Crystal record: InB2As2Sb (Imm2)

InB2As2Sb was derived from GaB2As2Sb (Imm2; itself made from BAs by substitution) by replacing Ga by In.

Structure relaxed by r2SCAN in the program VASP. Relaxed separately: PBEsol (VASP) and the machine-learned potential PET-OMAD-S.

Computing times, on virtual CPUs of a shared Intel Xeon server
Method | k-points | One run
r2SCAN (VASP) | 10×10×10 | not given
r2SCAN (GPAW) | 10×10×10 | 9 min on 8 CPUs
PBEsol (VASP) | 10×10×10 | not given
r2SCAN+rVV10 (VASP) | 10×10×10 | not given
HSE06 (VASP) | 10×10×10 | not given
HSE12s (VASP) | 10×10×10 | not given
PET-OMAD-S | n/a | under 1 s on 1 CPU
One run is the wall time to compute the 6-atom cell from scratch, at fixed geometry with those k-points, plus any analysis of its bands, orbitals and charges, which differs between methods. HSE06 (VASP) takes its exact exchange from every second k-point along each axis.

The density of states is a broadened average over interpolated bands, and can be 20% or more from the value at the Fermi level itself.

The crystal is orthorhombic, Imm2 (No. 44), with a = 3.400 Å, b = 12.208 Å, c = 5.432 Å. Its sites are B 4d (0, 0.1886, 0.255); In 2b (0, 1/2, 0.180); As 4d (0, 0.3009, 0.973); Sb 2a (0, 0, 0.114).

Property | Method and value
Formation energy (eV/atom) | r2SCAN gives 0.154, PBEsol gives 0.206, PET-OMAD-S gives 0.205
Volume per atom (Å³) | r2SCAN gives 18.79, PBEsol gives 18.49, PET-OMAD-S gives 18.67
Bulk modulus (GPa) | PBEsol gives 90, PET-OMAD-S gives 89
Density of states at E_F (states/eV per atom) | r2SCAN gives 0.23, PBEsol gives 0.26
Shear modulus (GPa) | PBEsol gives 44, PET-OMAD-S gives 48
Debye temperature from elasticity (K) | PBEsol gives 336, PET-OMAD-S gives 351
Highest phonon at Γ (cm⁻¹) | PBEsol gives 664, PET-OMAD-S gives 629

It has no band gap in r2SCAN. It has none in HSE06 or HSE12s either. TM in the program VASP has no result, as its relaxation didn't settle in 14 steps.

At 0 K, PBEsol finds it unstable, with imaginary vibration in a supercell of 12 atoms (down to 32i cm⁻¹). In r2SCAN it is unstable against its elements.